Computed properties of BaCa2Mg2Sn2 (R-3m)

The starting structure is a calculated one from the Alexandria database (agm004550056).

Structure relaxed by PBEsol in our DFT code. Also run on that structure: the hybrid HSE06 (our DFT code). Relaxed separately: the machine-learned potential MACE-MPA-0 and r2SCAN (VASP).

Computing times, on virtual CPUs of a shared AMD EPYC server
Method | k-points | One run
PBEsol (our DFT code) | 9×9×9 | 62 s on 1 CPU
r2SCAN (VASP) | 9×9×9 | not given
mBEEF (VASP) | 9×9×9 | not given
HSE06 (our DFT code) | 9×9×9 | 39 s on 16 CPUs
HISS (our DFT code) | 9×9×9 | 38 s on 16 CPUs
MACE-MPA-0 | n/a | under 1 s on 1 CPU
One run is the wall time to compute the 7-atom cell from scratch, at fixed geometry with those k-points, plus any analysis of its bands, orbitals and charges, which differs between methods.

HSE06 tends to make a metal's bands too wide and its moments too large, so a GGA is often nearer to measurement. The density of states is a broadened average over interpolated bands, and can be 20% or more from the value at the Fermi level itself.

data_BaCa2Mg2Sn2
_symmetry_space_group_name_H-M 'R-3m'
_symmetry_Int_Tables_number 166
_cell_length_a 5.054
_cell_length_b 5.054
_cell_length_c 28.539
_cell_angle_alpha 90
_cell_angle_beta 90
_cell_angle_gamma 120
loop_
_atom_site_label
_atom_site_fract_x
_atom_site_fract_y
_atom_site_fract_z
Mg1 0 0 0.432
Ca1 0 0 0.1379
Sn1 0 0 0.2539
Ba1 0 0 0

At 0 K, PBEsol finds no imaginary vibration at the zone centre.

Property | PBEsol | HSE06 | MACE-MPA-0 | r2SCAN
Formation energy (eV/atom) | −0.500 | n/a | −0.452 | −0.546
Volume per atom (Å³) | 30.06 | n/a | 31.53 | 31.09
Bulk modulus (GPa) | 33 | n/a | 26 | n/a
Density of states at E_F (states/eV per atom) | 0.26 | 0.19 | n/a | 0.20
Shear modulus (GPa) | 24 | n/a | 17 | n/a
Debye temperature from elasticity (K) | 262 | n/a | 221 | n/a
Highest phonon at Γ (cm⁻¹) | 257 | n/a | 243 | n/a

It has no band gap in PBEsol. It has none in HSE06 or HISS either.